Relaxed structures: YCBr

In a sheet of YCBr, a fraction x of the Br atoms was replaced by I. Every composition used one cell of 12 atoms with 4 of these sites, and the atoms and the in-plane lattice relaxed.

A sheet of Y4C4IBr3, relaxed in PBE (VASP):
12
Lattice="6.2429 3.3764 0 -1.8195 3.3642 0 0 0 19.7386" pbc="T T F"
Br 1.773 0.959 6.545
Br 3.991 4.333 6.543
Y -0.1 2.12 8.422
Y 3.934 2.128 8.416
C 1.722 3.106 9.474
C 5.754 3.112 9.492
C 0.498 0.269 10.217
C 2.704 3.637 10.207
Y 2.329 1.26 11.271
Y 4.517 4.617 11.281
Br 4.454 2.409 13.143
I 0.423 2.403 13.422

A sheet of Y2C2IBr, relaxed in PBE (VASP):
12
Lattice="6.2924 3.4032 0 -1.8327 3.3887 0 0 0 19.8108" pbc="T T F"
I 4.046 4.378 6.355
Br 1.81 0.979 6.635
Y -0.084 2.145 8.489
Y 3.957 2.14 8.493
C 1.736 3.129 9.546
C 5.794 3.134 9.552
C 0.498 0.27 10.258
C 2.724 3.663 10.265
Y 2.335 1.263 11.318
Y 4.543 4.647 11.321
Br 4.483 2.425 13.176
I 0.414 2.414 13.456

A sheet of Y4C4I3Br, relaxed in PBE (VASP):
12
Lattice="6.3645 3.4422 0 -1.8455 3.4123 0 0 0 19.8829" pbc="T T F"
I 4.11 4.428 6.403
Br 1.849 1 6.678
Y -0.062 2.172 8.52
Y 4.018 2.173 8.531
C 1.762 3.158 9.586
C 5.864 3.171 9.569
C 0.504 0.273 10.256
C 2.768 3.702 10.27
Y 2.339 1.265 11.318
Y 4.605 4.696 11.309
I 0.392 2.417 13.432
I 4.502 2.435 13.426
